MnBGe (P21/m)

MnBGe was modelled from MnBSi (P21/m) by replacing Si by Ge.

r2SCAN: meta-GGA DFT (our DFT code), gave the structure
PBEsol: plane-wave DFT (our DFT code), relaxed for itself
RPA@r2SCAN: random-phase approximation (VASP), at the r2SCAN geometry

Computing times, on virtual CPUs of a shared AMD EPYC server
Method | k-points | One run
r2SCAN (our DFT code) | 10×14×8 | 96 s on 1 CPU
r2SCAN (VASP) | 10×14×8 | not given
PBEsol (our DFT code) | 10×14×8 | 57 s on 1 CPU
r2SCAN+rVV10 (our DFT code) | 10×14×8 | 58 s on 1 CPU
HSE06 (our DFT code) | 8×11×7 | 57 s on 4 CPUs
HISS (our DFT code) | 8×11×7 | 60 s on 4 CPUs
RPA@r2SCAN (VASP) | n/a | not given
One run is the wall time to compute the 6-atom cell from scratch, at fixed geometry with those k-points, plus any analysis of its bands, orbitals and charges, which differs between methods. The RPA's time for a cell covers about twenty starts of its program, on the primitive cell and several k-meshes, which count as one run.

The properties listed below are for a state with no moment on Mn. The formation energy's elemental references include antiferromagnetic fcc Mn. The RPA's numerical error is about 5 meV per atom in a crystal with a clear gap and 15 in one without, or at times three times that, so it doesn't resolve smaller differences. Its formation energies count from magnetic elements whose own energies can be 0.1 to 0.2 eV per atom off. The density of states is a broadened average over interpolated bands, and can be 20% or more from the value at the Fermi level itself.

The crystal is monoclinic (P21/m). Its primitive cell in JSON:
{"lattice_angstrom": [[4.196, 0.0, 0.0299], [0.0, 2.9479, 0.0], [-0.986, 0.0, 5.1468]], "species": ["B", "B", "Ge", "Ge", "Mn", "Mn"], "fractional": [[0.6284, 0.75, 0.036], [0.3716, 0.25, 0.964], [0.7366, 0.75, 0.4495], [0.2634, 0.25, 0.5505], [0.1688, 0.75, 0.1736], [0.8312, 0.25, 0.8264]]}

Formation energy (eV/atom): r2SCAN gives 0.060, PBEsol gives −0.171, RPA@r2SCAN gives −0.081
Volume per atom (Å³): r2SCAN gives 10.63, PBEsol gives 10.51
Density of states at E_F (states/eV per atom): r2SCAN gives 0.22, PBEsol gives 0.23

It has no band gap in r2SCAN, and the states at the Fermi level are mainly Mn d. The hybrid HSE06 in our DFT code disagrees on the formation energy, giving 0.493 eV/atom.

At 0 K, the machine-learned potential PET-OMat-S finds no imaginary vibration in a supercell of 48 atoms. In r2SCAN it is unstable against its elements.